Relaxed structures: TiMo

In TiMo, one Ti atom in 16 was replaced by Zr or Hf. All runs used one cell of 32 atoms, in which the atoms and the lattice relaxed.

Zr substituting for Ti in TiMo (Pm-3m), 1 in 16, relaxed in r2SCAN (VASP):
{"group": "Fm-3m", "cell": {"a": 12.669}, "sites": [["Mo", "32f", 0.1241, 0.1241, 0.3759], ["Mo", "32f", 0.1277, 0.1277, 0.1277], ["Ti", "4b", 0, 0, 0.5], ["Ti", "8c", 0.25, 0.25, 0.25], ["Ti", "24d", 0, 0.25, 0.25], ["Ti", "24e", 0, 0, 0.252], ["Zr", "4a", 0, 0, 0]]}

Zr substituting for Ti in TiMo (Pm-3m), 1 in 16, relaxed in PBEsol (VASP):
{"group": "Fm-3m", "cell": {"a": 12.546}, "sites": [["Mo", "32f", 0.1244, 0.1244, 0.3756], ["Mo", "32f", 0.1274, 0.1274, 0.1274], ["Ti", "4b", 0, 0, 0.5], ["Ti", "8c", 0.25, 0.25, 0.25], ["Ti", "24d", 0, 0.25, 0.25], ["Ti", "24e", 0, 0, 0.2521], ["Zr", "4a", 0, 0, 0]]}

Hf substituting for Ti in TiMo (Pm-3m), 1 in 16, relaxed in r2SCAN (VASP):
{"group": "Fm-3m", "cell": {"a": 12.663}, "sites": [["Hf", "4a", 0, 0, 0], ["Mo", "32f", 0.1238, 0.1238, 0.3762], ["Mo", "32f", 0.1279, 0.1279, 0.1279], ["Ti", "4b", 0, 0, 0.5], ["Ti", "8c", 0.25, 0.25, 0.25], ["Ti", "24d", 0, 0.25, 0.25], ["Ti", "24e", 0, 0, 0.2503]]}

Hf substituting for Ti in TiMo (Pm-3m), 1 in 16, relaxed in PBEsol (VASP):
{"group": "Fm-3m", "cell": {"a": 12.54}, "sites": [["Hf", "4a", 0, 0, 0], ["Mo", "32f", 0.1242, 0.1242, 0.3758], ["Mo", "32f", 0.1275, 0.1275, 0.1275], ["Ti", "4b", 0, 0, 0.5], ["Ti", "8c", 0.25, 0.25, 0.25], ["Ti", "24d", 0, 0.25, 0.25], ["Ti", "24e", 0, 0, 0.2508]]}
